Crystal record: CaMg3B16 (Pm)

This crystal was built from MgB4 (Pnma) by replacing 25% of the Mg by Ca in an ordered pattern.

How was it computed?
VASP relaxed the cell in r2SCAN, with PBE PAW potentials (B, Mg, Ca_sv), a 520 eV cutoff, Gaussian smearing of 0.1 eV. That geometry also served for the hybrid HSE06 (VASP). A copy was also relaxed with PBEsol (VASP).

Computing times, on virtual CPUs of a shared Intel Xeon server
Method | k-points | One run
r2SCAN (VASP) | 6×7×4 | 4.1 min on 2 CPUs
PBEsol (VASP) | 6×7×4 | 4.3 min on 1 CPU
HSE06 (VASP) | 3×4×2 | 3.5 min on 16 CPUs
HSEsol (VASP) | 3×4×2 | 3.2 min on 16 CPUs
One run is the wall time to compute the 20-atom cell from scratch, at fixed geometry with those k-points, plus any analysis of its bands, orbitals and charges, which differs between methods.

Where are the atoms?
Monoclinic, Pm (No. 6), with a = 5.408 Å, b = 4.380 Å, c = 7.698 Å, β = 90.4°
B 1a (0.567, 0, 0.143), 1b (0.433, 1/2, 0.860), 1b (0.927, 1/2, 0.638), 1a (0.068, 0, 0.356), 1a (0.734, 0, 0.332), 1b (0.262, 1/2, 0.659), 1b (0.769, 1/2, 0.842), 1a (0.233, 0, 0.161), 2c (0.635, 0.192, 0.942), 2c (0.371, 0.309, 0.068), 2c (0.870, 0.309, 0.426), 2c (0.119, 0.192, 0.566)
Ca 1a (0.571, 0, 0.640)
Mg 1b (0.435, 1/2, 0.362), 1b (0.942, 1/2, 0.135), 1a (0.066, 0, 0.867)

What is known of its stability?
At 0 K, the machine-learned potential MACE-MPA-0 finds no imaginary vibration in a supercell of 80 atoms. Its r2SCAN energy of mixing from MgB4 and CaB4 in the Pnma structure is +16 meV/atom.

What does the calculation predict?
Property | r2SCAN | HSE06 | PBEsol
Band gap (eV) | 0.34 | 0.58 | 0.23
Formation energy (eV/atom) | −0.212 | n/a | −0.182
Volume per atom (Å³) | 9.12 | n/a | 9.04
Harmonic-mean electron mass (m_e) | 0.557 | n/a | n/a

In r2SCAN the gap is indirect; the valence edge is mainly B p; the conduction edge is mainly B p and Ca d.